Relaxed structures: Ti12ZnGa3

One point defect at a time was put into Ti12ZnGa3: Ti vacancy (site 2 of 5); Zn-on-Ti antisite (site 2 of 5). The perfect cell has 32 atoms. Its lattice was held, and the atoms relaxed.

Ti12ZnGa3 (P4/mmm), relaxed in r2SCAN:
{"group": "P4/mmm", "cell": {"a": 4.006, "c": 16.013}, "sites": [["Ga", "1d", 0.5, 0.5, 0.5], ["Ga", "2h", 0.5, 0.5, 0.2491], ["Ti", "1a", 0, 0, 0], ["Ti", "1b", 0, 0, 0.5], ["Ti", "2g", 0, 0, 0.2496], ["Ti", "4i", 0, 0.5, 0.1252], ["Ti", "4i", 0, 0.5, 0.375], ["Zn", "1c", 0.5, 0.5, 0]]}

Ti12ZnGa3 (P4/mmm), relaxed in PBEsol:
{"group": "P4/mmm", "cell": {"a": 3.967, "c": 15.851}, "sites": [["Ga", "1d", 0.5, 0.5, 0.5], ["Ga", "2h", 0.5, 0.5, 0.2491], ["Ti", "1a", 0, 0, 0], ["Ti", "1b", 0, 0, 0.5], ["Ti", "2g", 0, 0, 0.2496], ["Ti", "4i", 0, 0.5, 0.1251], ["Ti", "4i", 0, 0.5, 0.375], ["Zn", "1c", 0.5, 0.5, 0]]}

Ti12ZnGa3 (P4/mmm), relaxed in r2SCAN+SOC:
{"group": "P4/mmm", "cell": {"a": 4.007, "c": 16.013}, "sites": [["Ga", "1d", 0.5, 0.5, 0.5], ["Ga", "2h", 0.5, 0.5, 0.2491], ["Ti", "1a", 0, 0, 0], ["Ti", "1b", 0, 0, 0.5], ["Ti", "2g", 0, 0, 0.2495], ["Ti", "4i", 0, 0.5, 0.1252], ["Ti", "4i", 0, 0.5, 0.375], ["Zn", "1c", 0.5, 0.5, 0]]}

A neutral Ti vacancy (site 2 of 5) in Ti12ZnGa3 (P4/mmm), 32-atom cell, relaxed in r2SCAN:
{"group": "I4/mmm", "cell": {"a": 5.666, "c": 32.026}, "sites": [["Ga", "4c", 0, 0.5, 0], ["Ga", "8g", 0, 0.5, 0.1229], ["Ti", "2b", 0, 0, 0.5], ["Ti", "4e", 0, 0, 0.1249], ["Ti", "4e", 0, 0, 0.247], ["Ti", "4e", 0, 0, 0.3797], ["Ti", "16m", 0.2455, 0.2455, 0.3136], ["Ti", "16m", 0.2462, 0.2462, 0.0597], ["Zn", "4d", 0, 0.5, 0.25]]}

A neutral Ti vacancy (site 2 of 5) in Ti12ZnGa3 (P4/mmm), 32-atom cell, relaxed in PBEsol:
{"group": "I4/mmm", "cell": {"a": 5.61, "c": 31.701}, "sites": [["Ga", "4c", 0, 0.5, 0], ["Ga", "8g", 0, 0.5, 0.123], ["Ti", "2b", 0, 0, 0.5], ["Ti", "4e", 0, 0, 0.125], ["Ti", "4e", 0, 0, 0.2472], ["Ti", "4e", 0, 0, 0.3795], ["Ti", "16m", 0.2457, 0.2457, 0.0597], ["Ti", "16m", 0.2458, 0.2458, 0.3135], ["Zn", "4d", 0, 0.5, 0.25]]}

A neutral Ti vacancy (site 2 of 5) in Ti12ZnGa3 (P4/mmm), 32-atom cell, relaxed in r2SCAN+SOC:
{"group": "I4/mmm", "cell": {"a": 5.666, "c": 32.026}, "sites": [["Ga", "4c", 0, 0.5, 0], ["Ga", "8g", 0, 0.5, 0.1229], ["Ti", "2b", 0, 0, 0.5], ["Ti", "4e", 0, 0, 0.1248], ["Ti", "4e", 0, 0, 0.2471], ["Ti", "4e", 0, 0, 0.3797], ["Ti", "16m", 0.2455, 0.2455, 0.3136], ["Ti", "16m", 0.2462, 0.2462, 0.0597], ["Zn", "4d", 0, 0.5, 0.25]]}

A neutral Zn-on-Ti antisite (site 2 of 5) in Ti12ZnGa3 (P4/mmm), 32-atom cell, relaxed in r2SCAN:
{"group": "I4/mmm", "cell": {"a": 5.666, "c": 32.026}, "sites": [["Ga", "4c", 0, 0.5, 0], ["Ga", "8g", 0, 0.5, 0.1242], ["Ti", "2b", 0, 0, 0.5], ["Ti", "4e", 0, 0, 0.1271], ["Ti", "4e", 0, 0, 0.2464], ["Ti", "4e", 0, 0, 0.3787], ["Ti", "16m", 0.2445, 0.2445, 0.313], ["Ti", "16m", 0.2462, 0.2462, 0.0611], ["Zn", "2a", 0, 0, 0], ["Zn", "4d", 0, 0.5, 0.25]]}

A neutral Zn-on-Ti antisite (site 2 of 5) in Ti12ZnGa3 (P4/mmm), 32-atom cell, relaxed in PBEsol:
{"group": "I4/mmm", "cell": {"a": 5.61, "c": 31.701}, "sites": [["Ga", "4c", 0, 0.5, 0], ["Ga", "8g", 0, 0.5, 0.1243], ["Ti", "2b", 0, 0, 0.5], ["Ti", "4e", 0, 0, 0.1268], ["Ti", "4e", 0, 0, 0.2469], ["Ti", "4e", 0, 0, 0.3783], ["Ti", "16m", 0.2451, 0.2451, 0.313], ["Ti", "16m", 0.2464, 0.2464, 0.0613], ["Zn", "2a", 0, 0, 0], ["Zn", "4d", 0, 0.5, 0.25]]}

A neutral Zn-on-Ti antisite (site 2 of 5) in Ti12ZnGa3 (P4/mmm), 32-atom cell, relaxed in r2SCAN+SOC:
{"group": "I4/mmm", "cell": {"a": 5.666, "c": 32.026}, "sites": [["Ga", "4c", 0, 0.5, 0], ["Ga", "8g", 0, 0.5, 0.1242], ["Ti", "2b", 0, 0, 0.5], ["Ti", "4e", 0, 0, 0.127], ["Ti", "4e", 0, 0, 0.2465], ["Ti", "4e", 0, 0, 0.3787], ["Ti", "16m", 0.2447, 0.2447, 0.313], ["Ti", "16m", 0.2463, 0.2463, 0.0611], ["Zn", "2a", 0, 0, 0], ["Zn", "4d", 0, 0.5, 0.25]]}
